Relaxed structures: Ag2Ga2TeS3

In Ag2Ga2TeS3, every Ga atom was replaced by Al, Fe or In. Each began in the structure of Ag2Ga2TeS3, and the atoms and the lattice relaxed within its symmetry.

Ag2Ga2TeS3 (C2), relaxed in PBEsol (GPAW):
{"group": "C2", "cell": {"a": 12.262, "b": 5.731, "c": 5.913, "beta": 117.12}, "sites": [["Ag", "4c", 0.1409, 0.148, 0.3683], ["Ga", "4c", 0.1289, 0.6088, 0.8918], ["S", "2a", 0, 0.3912, 0], ["S", "4c", 0.2497, 0.3651, 0.7844], ["Te", "2b", 0, 0.8649, 0.5]]}

Ag2Al2TeS3 (C2), relaxed in LDA (CP2K):
{"group": "C2", "cell": {"a": 12.041, "b": 5.653, "c": 5.833, "beta": 116.96}, "sites": [["Ag", "4c", 0.1423, 0.1511, 0.3679], ["Al", "4c", 0.1307, 0.6061, 0.896], ["S", "2a", 0, 0.399, 0], ["S", "4c", 0.2498, 0.3639, 0.7918], ["Te", "2b", 0, 0.8588, 0.5]]}

Ag2Fe2TeS3 (C2), not the ground state, relaxed in PBEsol (GPAW) (doubtful):
{"group": "C2", "cell": {"a": 10.929, "b": 5.796, "c": 5.302, "beta": 116.26}, "sites": [["Ag", "4c", 0.1313, 0.8957, 0.7704], ["Fe", "4c", 0.1508, 0.3597, 0.4012], ["S", "2b", 0, 0.2245, 0.5], ["S", "4c", 0.2304, 0.0837, 0.2629], ["Te", "2a", 0, 0.5972, 0]]}

Ag2Fe2TeS3 (C2), not the ground state, relaxed in LDA (CP2K) (doubtful):
{"group": "C2", "cell": {"a": 10.842, "b": 5.761, "c": 5.229, "beta": 116.05}, "sites": [["Ag", "4c", 0.1312, 0.8975, 0.7674], ["Fe", "4c", 0.1518, 0.3578, 0.4033], ["S", "2b", 0, 0.2273, 0.5], ["S", "4c", 0.2303, 0.0824, 0.2627], ["Te", "2a", 0, 0.5973, 0]]}

Ag2In2TeS3 (C2), relaxed in LDA (CP2K):
{"group": "C2", "cell": {"a": 12.969, "b": 5.861, "c": 5.941, "beta": 116.36}, "sites": [["Ag", "4c", 0.1401, 0.1457, 0.3622], ["In", "4c", 0.1286, 0.6078, 0.891], ["S", "2a", 0, 0.3688, 0], ["S", "4c", 0.2492, 0.3663, 0.7578], ["Te", "2b", 0, 0.8918, 0.5]]}

Ag2In2TeS3 (C2), held on the lattice of Ag2Ga2TeS3, relaxed in r2SCAN (our DFT code):
{"group": "C2", "cell": {"a": 12.125, "b": 5.798, "c": 6.044, "beta": 117.55}, "sites": [["Ag", "4c", 0.1507, 0.1462, 0.344], ["In", "4c", 0.125, 0.616, 0.8724], ["S", "2a", 0, 0.3784, 0], ["S", "4c", 0.2423, 0.3421, 0.7591], ["Te", "2b", 0, 0.913, 0.5]]}

Ag2In2TeS3 (C2), held on the lattice of Ag2Ga2TeS3, relaxed in PBEsol (GPAW):
{"group": "C2", "cell": {"a": 12.262, "b": 5.731, "c": 5.913, "beta": 117.12}, "sites": [["Ag", "4c", 0.1371, 0.1277, 0.2939], ["In", "4c", 0.1323, 0.6256, 0.8663], ["S", "2a", 0, 0.4067, 0], ["S", "4c", 0.2342, 0.3271, 0.7361], ["Te", "2b", 0, 0.9327, 0.5]]}

Ag2In2TeS3 (C2), held on the lattice of Ag2Ga2TeS3, relaxed in LDA (CP2K):
{"group": "C2", "cell": {"a": 12.138, "b": 5.657, "c": 5.865, "beta": 117.1}, "sites": [["Ag", "4c", 0.1341, 0.1263, 0.2751], ["In", "4c", 0.1362, 0.6268, 0.8609], ["S", "2a", 0, 0.4191, 0], ["S", "4c", 0.2337, 0.3179, 0.7287], ["Te", "2b", 0, 0.939, 0.5]]}
